FeLiOS (P4/nmm)

FeLiOS was modelled from NdCuOS (P4/nmm) by replacing Cu by Na, then replacing Na by Li, then replacing Nd by Fe.

Method
We optimised the atoms and lattice with plane-wave PBEsol in VASP, keeping the symmetry. We then ran r2SCAN (VASP) on the result.

Computing times, on virtual CPUs of a shared server
Method | k-points | One run
PBEsol (VASP) | 10×10×5 | 61 s on 6 CPUs
r2SCAN (VASP) | 10×10×5 | 7.9 min on 2 CPUs
One run is the wall time to compute the 8-atom cell from scratch, at fixed geometry with those k-points, plus any analysis of its bands, orbitals and charges, which differs between methods.

A machine-learned potential finds that this structure, once disturbed, distorts and gains at least 238 meV per atom. The formation energy's elemental references include the S8 molecule. The density of states is a broadened average over interpolated bands, and can be 20% or more from the value at the Fermi level itself. Bulk FeLiOS was computed with parallel spins. At its relaxed geometry under PBEsol, the lower of two antiparallel starts ends about 320 meV per magnetic atom lower, so the moment, gap and stability given are not the ground state's.

Structure
The crystal is tetragonal (P4/nmm). Its primitive cell in JSON:
{"lattice_angstrom": [[3.5252, 0.0, 0.0], [0.0, 3.5252, 0.0], [0.0, 0.0, 8.0457]], "species": ["O", "O", "S", "S", "Li", "Li", "Fe", "Fe"], "fractional": [[0.5, 0.5, 0.0], [0.0, 0.0, 0.0], [0.5, 0.0, 0.6939], [0.0, 0.5, 0.3061], [0.5, 0.5, 0.5], [0.0, 0.0, 0.5], [0.5, 0.0, 0.1161], [0.0, 0.5, 0.8839]]}

Properties
Method | Formation energy (eV/atom) | Spin moment per atom (μB) | Volume per atom (Å³) | Density of states at E_F (states/eV per atom)
PBEsol | −0.708 | 1.06 | 12.50 | 0.83
r2SCAN | n/a | 1.25 | n/a | n/a

It has no band gap in PBEsol, and the states at the Fermi level are mainly Fe d and O p. The machine-learned potential CHGNet 0.3.0 has no result, as it relaxes the crystal to another structure.